Relaxed structures: La2Ni2GeAs

One point defect at a time was put into La2Ni2GeAs: Ge-on-As antisite; Ge interstitial. The perfect cell has 24 atoms. Its lattice was held, and the atoms relaxed.

La2Ni2GeAs (P-6m2), relaxed in PBEsol:
{"group": "P-6m2", "cell": {"a": 4.112, "c": 8.282}, "sites": [["As", "1e", "2/3", "1/3", 0], ["Ge", "1d", "1/3", "2/3", 0.5], ["La", "2g", 0, 0, 0.2492], ["Ni", "1c", "1/3", "2/3", 0], ["Ni", "1f", "2/3", "1/3", 0.5]]}

La2Ni2GeAs (P-6m2), relaxed in r2SCAN+SOC:
{"group": "P-6m2", "cell": {"a": 4.149, "c": 8.416}, "sites": [["As", "1e", "2/3", "1/3", 0], ["Ge", "1d", "1/3", "2/3", 0.5], ["La", "2g", 0, 0, 0.2498], ["Ni", "1c", "1/3", "2/3", 0], ["Ni", "1f", "2/3", "1/3", 0.5]]}

A neutral Ge-on-As antisite in La2Ni2GeAs (P-6m2), 24-atom cell, relaxed in r2SCAN:
{"group": "P-6m2", "cell": {"a": 8.298, "c": 8.419}, "sites": [["As", "3j", 0.001, 0.5005, 0], ["Ge", "1a", 0, 0, 0], ["Ge", "1d", "1/3", "2/3", 0.5], ["Ge", "3k", 0.3338, 0.1669, 0.5], ["La", "2i", "2/3", "1/3", 0.2496], ["La", "6n", 0.1666, 0.3332, 0.2497], ["Ni", "1b", 0, 0, 0.5], ["Ni", "1c", "1/3", "2/3", 0], ["Ni", "3j", 0.3343, 0.1672, 0], ["Ni", "3k", 0.5002, 0.0004, 0.5]]}

A neutral Ge-on-As antisite in La2Ni2GeAs (P-6m2), 24-atom cell, relaxed in PBEsol:
{"group": "P-6m2", "cell": {"a": 8.225, "c": 8.282}, "sites": [["As", "3j", 0.0008, 0.5004, 0], ["Ge", "1a", 0, 0, 0], ["Ge", "1d", "1/3", "2/3", 0.5], ["Ge", "3k", 0.3336, 0.1668, 0.5], ["La", "2i", "2/3", "1/3", 0.2491], ["La", "6n", 0.1669, 0.3338, 0.2493], ["Ni", "1b", 0, 0, 0.5], ["Ni", "1c", "1/3", "2/3", 0], ["Ni", "3j", 0.3345, 0.1672, 0], ["Ni", "3k", 0.5003, 0.0006, 0.5]]}

A neutral Ge-on-As antisite in La2Ni2GeAs (P-6m2), 24-atom cell, relaxed in r2SCAN+SOC:
{"group": "P-6m2", "cell": {"a": 8.298, "c": 8.416}, "sites": [["As", "3j", 0.001, 0.5005, 0], ["Ge", "1a", 0, 0, 0], ["Ge", "1d", "1/3", "2/3", 0.5], ["Ge", "3k", 0.3338, 0.1669, 0.5], ["La", "2i", "2/3", "1/3", 0.2496], ["La", "6n", 0.1666, 0.3332, 0.2497], ["Ni", "1b", 0, 0, 0.5], ["Ni", "1c", "1/3", "2/3", 0], ["Ni", "3j", 0.3343, 0.1671, 0], ["Ni", "3k", 0.5002, 0.0005, 0.5]]}

A neutral Ge interstitial in La2Ni2GeAs (P-6m2), 24-atom cell, relaxed in r2SCAN:
25
Lattice="8.2977 0 0 -4.1488 7.186 0 0 0 8.4185" pbc="T T T"
La 0.016 0.009 1.78
La 6.101 3.522 1.827
La 2.042 3.586 1.817
La -0.022 7.162 1.817
Ge 2.116 6.012 3.804
Ge 1.986 1.146 3.881
Ni 6.181 1.175 3.894
Ni 0.024 4.805 3.916
Ni 4.107 4.765 3.894
Ge 4.188 2.418 4.05
Ge -0.17 2.463 4.004
Ge -2.101 5.807 4.004
Ni 2.927 1.69 5.969
La 0.029 0.017 6.11
La 1.913 3.884 6.087
La 0.171 6.9 6.087
La 6.096 3.519 6.19
As 2.076 1.198 8.134
Ni 4.128 2.383 8.141
As 6.201 1.155 8.188
Ni -0.031 2.355 8.204
As 4.1 4.793 8.188
Ni -2.125 5.982 8.204
Ni 2.012 5.952 8.227
As -0.102 4.732 8.282

A neutral Ge interstitial in La2Ni2GeAs (P-6m2), 24-atom cell, relaxed in PBEsol:
25
Lattice="8.2248 0 0 -4.1124 7.1228 0 0 0 8.2824" pbc="T T T"
La 0.007 0.004 1.738
La 6.048 3.492 1.815
La 2.029 3.555 1.78
La -0.019 7.103 1.78
Ge 2.099 5.96 3.706
Ge 1.962 1.133 3.758
Ni 6.13 1.168 3.843
Ni 4.076 4.725 3.843
Ni 0.031 4.767 3.828
Ge -0.156 2.445 3.964
Ge 4.142 2.391 4.006
Ge -2.073 5.765 3.964
Ni 2.811 1.623 5.868
La 0.018 0.011 6.009
La 1.918 3.876 5.994
La 0.203 6.846 5.994
La 6.058 3.498 6.09
As 2.047 1.182 8.032
Ni 4.087 2.359 7.998
As 6.145 1.156 8.055
Ni -0.03 2.34 8.061
As 4.074 4.744 8.055
Ni -2.101 5.927 8.061
Ni 1.999 5.903 8.122
As -0.1 4.691 8.157

A neutral Ge interstitial in La2Ni2GeAs (P-6m2), 24-atom cell, relaxed in r2SCAN+SOC:
25
Lattice="8.2979 0 0 -4.149 7.1862 0 0 0 8.4161" pbc="T T T"
La 0.015 0.009 1.779
La 6.101 3.522 1.827
La 2.043 3.587 1.817
La -0.022 7.162 1.817
Ge 2.116 6.012 3.804
Ge 1.986 1.147 3.879
Ni 6.181 1.175 3.892
Ni 0.024 4.805 3.914
Ni 4.108 4.765 3.892
Ge 4.188 2.418 4.048
Ge -0.17 2.463 4.002
Ge -2.101 5.807 4.002
Ni 2.926 1.69 5.967
La 0.029 0.017 6.109
La 1.912 3.885 6.086
La 0.171 6.9 6.086
La 6.096 3.52 6.187
As 2.076 1.198 8.133
Ni 4.127 2.383 8.139
As 6.201 1.155 8.185
Ni -0.031 2.355 8.202
As 4.101 4.793 8.185
Ni -2.125 5.982 8.202
Ni 2.012 5.952 8.225
As -0.102 4.732 8.28
